Crystal record: Sc2PdCuAl4 (Amm2)

Sc2PdCuAl4 was derived from Y2PdCuAl4 (Amm2) by replacing Y by Sc.

Method
The DFT code relaxed the cell in r2SCAN, with the DFT code's soft PAW datasets, plane waves to 500 eV, Gaussian smearing of 0.1 eV. A copy was also relaxed with the hybrid HSE06 and PBEsol.

Computing times, on virtual CPUs of a shared AMD EPYC server
Method | k-points | One run
r2SCAN | 5×9×9 | 80 s on 1 CPU
PBEsol | 5×9×9 | 56 s on 1 CPU
r2SCAN+SOC | 5×9×9 | 98 s on 2 CPUs
HSE06 | 4×7×7 | 72 s on 4 CPUs
One run is the wall time to compute the 8-atom cell from scratch, at fixed geometry with those k-points, plus any analysis of its bands, orbitals and charges, which differs between methods.

The resistivity is only the part that phonons cause in a perfect, ordered crystal, by the Boltzmann equation with harmonic phonons and no thermal expansion. In tests, half of 74 compounds measured 1.1 to 2 times r2SCAN's value, or 1.2 to 2.1 times PBEsol's, in part from their defects. A quarter measured more, carbides often several times as much, and a few about a third less than was computed. The mean over directions is the inverse of the mean conductivity, and is near a polycrystal's value. HSE06 tends to make a metal's bands too wide and its moments too large, so a GGA is often nearer to measurement.

Properties
Property | Method and value
Formation energy (eV/atom) | r2SCAN gives −0.669, HSE06 gives −0.706, PBEsol gives −0.637
Volume per atom (Å³) | r2SCAN gives 16.75, HSE06 gives 16.83, PBEsol gives 16.52
Resistivity from phonons at 300 K (mean over directions), in μΩ cm | r2SCAN gives 23.4, PBEsol gives 25.1
Bulk modulus (GPa) | PBEsol gives 109

It has no band gap in r2SCAN, and the states at the Fermi level are mainly Sc d and Al p. It has none in HSE06 either.

Stability
At 0 K, r2SCAN finds no imaginary vibration in a supercell of 144 atoms.

Structure
The crystal is orthorhombic, Amm2 (No. 38), with a = 6.647 Å, b = 4.150 Å, c = 9.717 Å. Its sites are Al 4c (0.203, 0, 0.712), 4c (0.304, 0, 0.435); Cu 2b (1/2, 0, 0.866); Sc 2a (0, 0, 0.000), 2b (1/2, 0, 0.146); Pd 2a (0, 0, 0.281).